Relaxed structures: FeNbGe2

In FeNbGe2, one Nb atom in 8 was replaced by Ti, V or Mo. All runs used one cell of 32 atoms, in which the atoms and the lattice relaxed.

FeNbGe2 (P4/nmm), spin-polarized, relaxed in r2SCAN:
{"group": "P4/nmm", "origin": 2, "cell": {"a": 3.641, "c": 9.234}, "sites": [["Fe", "2a", 0.25, 0.75, 0], ["Ge", "2b", 0.25, 0.75, 0.5], ["Ge", "2c", 0.25, 0.25, 0.8142], ["Nb", "2c", 0.25, 0.25, 0.2771]]}

Ti substituting for Nb in FeNbGe2 (P4/nmm), 1 in 8, spin-polarized, relaxed in r2SCAN:
{"group": "I4mm", "cell": {"a": 7.277, "c": 18.44}, "sites": [["Fe", "8d", 0, 0.2495, 0.5003], ["Fe", "8d", 0, 0.2499, 0.0005], ["Ge", "2a", 0, 0, 0.4071], ["Ge", "2a", 0, 0, 0.9075], ["Ge", "4b", 0, 0.5, 0.4073], ["Ge", "8c", 0.249, 0.249, 0.0934], ["Ge", "8d", 0, 0.2484, 0.2491], ["Ge", "8d", 0, 0.2503, 0.7499], ["Nb", "2a", 0, 0, 0.638], ["Nb", "4b", 0, 0.5, 0.1384], ["Nb", "8c", 0.2499, 0.2499, 0.3614], ["Ti", "2a", 0, 0, 0.1374]]}

Ti substituting for Nb in FeNbGe2 (P4/nmm), 1 in 8, spin-polarized, relaxed in PBEsol:
{"group": "I4mm", "cell": {"a": 7.248, "c": 18.048}, "sites": [["Fe", "8d", 0, 0.2496, 0.5003], ["Fe", "8d", 0, 0.2497, 0.0005], ["Ge", "2a", 0, 0, 0.4084], ["Ge", "2a", 0, 0, 0.9087], ["Ge", "4b", 0, 0.5, 0.4087], ["Ge", "8c", 0.2491, 0.2491, 0.0922], ["Ge", "8d", 0, 0.2484, 0.2489], ["Ge", "8d", 0, 0.2503, 0.75], ["Nb", "2a", 0, 0, 0.6363], ["Nb", "4b", 0, 0.5, 0.1367], ["Nb", "8c", 0.2497, 0.2497, 0.3632], ["Ti", "2a", 0, 0, 0.1354]]}

V substituting for Nb in FeNbGe2 (P4/nmm), 1 in 8, spin-polarized, relaxed in r2SCAN:
{"group": "I4mm", "cell": {"a": 7.269, "c": 18.374}, "sites": [["Fe", "8d", 0, 0.2492, 0.0004], ["Fe", "8d", 0, 0.25, 0.5007], ["Ge", "2a", 0, 0, 0.4075], ["Ge", "2a", 0, 0, 0.9068], ["Ge", "4b", 0, 0.5, 0.4072], ["Ge", "8c", 0.2471, 0.2471, 0.0936], ["Ge", "8d", 0, 0.2483, 0.2486], ["Ge", "8d", 0, 0.2501, 0.7498], ["Nb", "2a", 0, 0, 0.6378], ["Nb", "4b", 0, 0.5, 0.1382], ["Nb", "8c", 0.2493, 0.2493, 0.3612], ["V", "2a", 0, 0, 0.1401]]}

V substituting for Nb in FeNbGe2 (P4/nmm), 1 in 8, spin-polarized, relaxed in PBEsol:
{"group": "I4mm", "cell": {"a": 7.233, "c": 18.014}, "sites": [["Fe", "8d", 0, 0.2488, 0.0001], ["Fe", "8d", 0, 0.2502, 0.5011], ["Ge", "2a", 0, 0, 0.4092], ["Ge", "2a", 0, 0, 0.9077], ["Ge", "4b", 0, 0.5, 0.4087], ["Ge", "8c", 0.2457, 0.2457, 0.0926], ["Ge", "8d", 0, 0.2479, 0.2481], ["Ge", "8d", 0, 0.2504, 0.7498], ["Nb", "2a", 0, 0, 0.636], ["Nb", "4b", 0, 0.5, 0.1363], ["Nb", "8c", 0.2492, 0.2492, 0.3627], ["V", "2a", 0, 0, 0.1394]]}

Mo substituting for Nb in FeNbGe2 (P4/nmm), 1 in 8, spin-polarized, relaxed in r2SCAN:
{"group": "I4mm", "cell": {"a": 7.269, "c": 18.404}, "sites": [["Fe", "8d", 0, 0.2495, 0.9999], ["Fe", "8d", 0, 0.2508, 0.5005], ["Ge", "2a", 0, 0, 0.4077], ["Ge", "2a", 0, 0, 0.9065], ["Ge", "4b", 0, 0.5, 0.4067], ["Ge", "8c", 0.2475, 0.2475, 0.0933], ["Ge", "8d", 0, 0.2498, 0.2495], ["Ge", "8d", 0, 0.2498, 0.7497], ["Mo", "2a", 0, 0, 0.1412], ["Nb", "2a", 0, 0, 0.6381], ["Nb", "4b", 0, 0.5, 0.1384], ["Nb", "8c", 0.2497, 0.2497, 0.3611]]}

Mo substituting for Nb in FeNbGe2 (P4/nmm), 1 in 8, spin-polarized, relaxed in PBEsol:
{"group": "I4mm", "cell": {"a": 7.236, "c": 18.057}, "sites": [["Fe", "8d", 0, 0.2493, 0.9997], ["Fe", "8d", 0, 0.2504, 0.5007], ["Ge", "2a", 0, 0, 0.4092], ["Ge", "2a", 0, 0, 0.9079], ["Ge", "4b", 0, 0.5, 0.4085], ["Ge", "8c", 0.2471, 0.2471, 0.0918], ["Ge", "8d", 0, 0.2498, 0.2493], ["Ge", "8d", 0, 0.25, 0.7498], ["Mo", "2a", 0, 0, 0.1399], ["Nb", "2a", 0, 0, 0.6364], ["Nb", "4b", 0, 0.5, 0.1366], ["Nb", "8c", 0.2494, 0.2494, 0.3627]]}
